Relaxed structures: HfTi2Si2

Films of HfTi2Si2 with (101) faces were cut to different thicknesses. Each has the bulk's composition, and bare surfaces. Indices refer to the conventional cell of the ordered crystal (P4/mbm). The in-plane lattice was held at the bulk's, and all atoms relaxed.

The (101) surface of HfTi2Si2 (P4/mbm), 6.0 Å film, relaxed in r2SCAN:
20
Lattice="6.8872 0 0 0 7.6691 0 0 0 18.531" pbc="T T F"
Ti 4.674 5.994 6.717
Si 0.797 2.048 6.956
Hf 3.407 3.03 7.12
Si 6.011 3.846 7.23
Ti 2.518 0.297 7.593
Si 2.565 5.422 7.954
Ti 5.534 1.271 8.12
Hf 6.883 6.194 8.452
Ti 1.161 3.555 9.082
Si 4.329 6.868 9.061
Ti 4.605 4.281 9.449
Si 0.886 0.968 9.47
Hf 3.439 1.643 10.079
Ti 2.091 6.566 10.411
Si 6.009 2.415 10.577
Ti 5.961 7.539 10.938
Si 2.568 3.99 11.301
Hf 6.85 4.806 11.411
Si 4.241 5.788 11.575
Ti 1.23 1.842 11.814

The (101) surface of HfTi2Si2 (P4/mbm), 6.0 Å film, relaxed in PBEsol:
20
Lattice="6.8568 0 0 0 7.6246 0 0 0 18.531" pbc="T T F"
Ti 4.649 5.951 6.742
Si 0.8 2.022 6.984
Hf 3.399 2.996 7.141
Si 5.991 3.821 7.264
Ti 2.516 0.282 7.598
Si 2.548 5.378 7.965
Ti 5.498 1.276 8.144
Hf 6.852 6.172 8.444
Ti 1.143 3.543 9.095
Si 4.315 6.827 9.069
Ti 4.571 4.248 9.436
Si 0.886 0.964 9.462
Hf 3.424 1.619 10.088
Ti 2.07 6.515 10.387
Si 5.976 2.413 10.566
Ti 5.944 7.509 10.933
Si 2.563 3.97 11.267
Hf 6.828 4.795 11.39
Si 4.229 5.769 11.547
Ti 1.221 1.84 11.789

The (101) surface of HfTi2Si2 (P4/mbm), 7.5 Å film, relaxed in r2SCAN:
25
Lattice="6.8872 0 0 0 7.6691 0 0 0 20.0304" pbc="T T F"
Si 0.816 2.218 6.636
Ti 4.683 5.955 6.68
Hf 3.401 3.084 7.039
Si 6.029 3.857 7.181
Ti 2.28 0.4 7.638
Ti 5.695 1.293 7.996
Si 2.555 5.472 7.968
Hf 6.87 6.181 8.532
Si 4.285 6.959 8.934
Ti 1.181 3.454 8.976
Ti 4.649 4.391 9.438
Si 0.837 0.867 9.66
Hf 3.444 1.634 10.015
Si 6.05 2.402 10.37
Ti 2.238 6.547 10.592
Si 2.603 3.979 11.096
Ti 5.707 7.483 11.055
Hf 0.017 4.756 11.499
Ti 1.192 1.975 12.035
Si 4.332 5.466 12.062
Ti 4.607 2.869 12.392
Si 0.858 7.08 12.85
Hf 3.486 0.184 12.992
Ti 2.204 4.982 13.35
Si 6.071 1.051 13.394

The (101) surface of HfTi2Si2 (P4/mbm), 7.5 Å film, relaxed in PBEsol:
25
Lattice="6.8568 0 0 0 7.6246 0 0 0 20.0304" pbc="T T F"
Si 0.81 2.17 6.694
Ti 4.653 5.909 6.71
Hf 3.393 3.051 7.062
Si 6.003 3.828 7.232
Ti 2.3 0.377 7.649
Ti 5.646 1.283 8.029
Si 2.541 5.42 7.998
Hf 6.84 6.143 8.528
Ti 1.167 3.434 8.991
Si 4.27 6.908 8.958
Ti 4.638 4.356 9.446
Si 0.837 0.864 9.648
Hf 3.428 1.625 10.015
Si 6.02 2.386 10.382
Ti 2.219 6.518 10.584
Ti 5.69 7.44 11.039
Si 2.586 3.966 11.073
Hf 0.017 4.731 11.502
Ti 1.211 1.967 12.001
Si 4.316 5.454 12.033
Ti 4.557 2.873 12.382
Si 0.854 7.047 12.799
Hf 3.464 0.198 12.968
Si 6.047 1.079 13.337
Ti 2.204 4.965 13.32

The (101) surface of HfTi2Si2 (P4/mbm), 9.0 Å film, relaxed in r2SCAN:
30
Lattice="6.8872 0 0 0 7.6691 0 0 0 21.5298" pbc="T T F"
Si 0.827 2.223 6.674
Ti 4.711 5.977 6.653
Hf 3.41 3.093 7.035
Si 6.029 3.863 7.184
Ti 2.304 0.409 7.641
Ti 5.695 1.301 8.008
Si 2.571 5.477 7.953
Hf 6.875 6.205 8.488
Si 4.298 6.966 8.914
Ti 1.194 3.464 9.017
Ti 4.631 4.39 9.436
Si 0.833 0.877 9.653
Hf 3.44 1.642 10.021
Si 6.034 2.401 10.382
Ti 2.245 6.527 10.482
Ti 5.689 7.512 11.048
Si 2.59 3.969 11.148
Hf 6.884 4.728 11.509
Si 4.277 5.493 11.877
Ti 1.188 1.98 12.094
Ti 4.637 2.905 12.513
Si 0.855 7.072 12.616
Hf 3.432 0.164 13.042
Ti 2.251 5.068 13.522
Si 6.014 0.893 13.577
Ti 5.748 5.961 13.889
Si 2.586 2.507 14.346
Hf 6.853 3.276 14.495
Ti 1.267 0.392 14.877
Si 4.27 4.146 14.856

The (101) surface of HfTi2Si2 (P4/mbm), 9.0 Å film, relaxed in PBEsol:
30
Lattice="6.8568 0 0 0 7.6246 0 0 0 21.5298" pbc="T T F"
Si 0.823 2.172 6.744
Ti 4.684 5.923 6.694
Hf 3.407 3.048 7.069
Si 6.007 3.829 7.251
Ti 2.322 0.378 7.661
Ti 5.645 1.282 8.045
Si 2.554 5.418 7.982
Hf 6.846 6.165 8.498
Si 4.285 6.906 8.948
Ti 1.184 3.444 9.04
Ti 4.608 4.349 9.453
Si 0.832 0.868 9.653
Hf 3.425 1.624 10.028
Si 6.006 2.389 10.387
Ti 2.229 6.482 10.479
Si 2.577 3.943 11.143
Ti 5.657 7.475 11.051
Hf 6.853 4.709 11.502
Si 4.26 5.464 11.877
Ti 1.179 1.983 12.077
Ti 4.612 2.889 12.49
Si 0.856 7.051 12.581
Hf 3.417 0.168 13.032
Si 5.983 0.915 13.548
Ti 2.217 5.051 13.485
Ti 5.75 5.954 13.869
Si 2.578 2.503 14.279
Hf 6.835 3.284 14.461
Ti 1.255 0.409 14.835
Si 4.251 4.161 14.786

The (101) surface of HfTi2Si2 (P4/mbm), 10.5 Å film, relaxed in r2SCAN:
35
Lattice="6.8872 0 0 0 7.6691 0 0 0 23.0292" pbc="T T F"
Ti 4.691 5.985 6.639
Si 0.82 2.256 6.651
Hf 3.403 3.107 7.032
Si 6.023 3.886 7.187
Ti 2.289 0.42 7.598
Ti 5.687 1.314 7.982
Si 2.56 5.491 7.961
Hf 6.864 6.211 8.48
Si 4.284 6.978 8.9
Ti 1.187 3.481 9.011
Ti 4.623 4.405 9.45
Si 0.84 0.882 9.62
Hf 3.439 1.658 9.992
Si 6.032 2.41 10.363
Ti 2.239 6.534 10.518
Ti 5.712 7.508 11.016
Si 2.593 3.974 11.145
Hf 0 4.735 11.515
Si 4.294 5.496 11.884
Ti 1.175 1.963 12.013
Ti 4.648 2.936 12.511
Si 0.856 7.06 12.666
Hf 3.449 0.144 13.037
Si 6.047 0.919 13.409
Ti 2.265 5.066 13.579
Ti 5.7 5.99 14.018
Si 2.603 2.492 14.13
Hf 0.023 3.259 14.549
Ti 1.201 0.488 15.047
Si 4.328 3.979 15.068
Ti 4.598 1.381 15.431
Si 0.864 5.585 15.842
Hf 3.484 6.364 15.997
Ti 2.196 3.486 16.39
Si 6.067 7.215 16.378

The (101) surface of HfTi2Si2 (P4/mbm), 10.5 Å film, relaxed in PBEsol:
35
Lattice="6.8568 0 0 0 7.6246 0 0 0 23.0292" pbc="T T F"
Si 0.819 2.195 6.738
Ti 4.664 5.927 6.692
Hf 3.401 3.055 7.075
Si 6 3.843 7.26
Ti 2.312 0.38 7.628
Ti 5.636 1.285 8.029
Si 2.544 5.425 8
Hf 6.835 6.165 8.497
Si 4.271 6.913 8.947
Ti 1.179 3.455 9.048
Ti 4.601 4.356 9.47
Si 0.84 0.869 9.625
Hf 3.425 1.634 10.01
Si 6.002 2.39 10.378
Ti 2.22 6.489 10.524
Ti 5.691 7.465 11.026
Si 2.581 3.943 11.156
Hf 0 4.708 11.515
Si 4.276 5.473 11.874
Ti 1.166 1.951 12.003
Ti 4.637 2.927 12.505
Si 0.854 7.026 12.651
Hf 3.432 0.157 13.019
Si 6.017 0.922 13.405
Ti 2.256 5.06 13.559
Ti 5.678 5.961 13.982
Si 2.586 2.503 14.082
Hf 0.022 3.251 14.532
Ti 1.221 0.506 15
Si 4.313 3.991 15.03
Ti 4.545 1.412 15.401
Si 0.857 5.573 15.769
Hf 3.455 6.361 15.954
Ti 2.193 3.489 16.337
Si 6.038 7.221 16.291
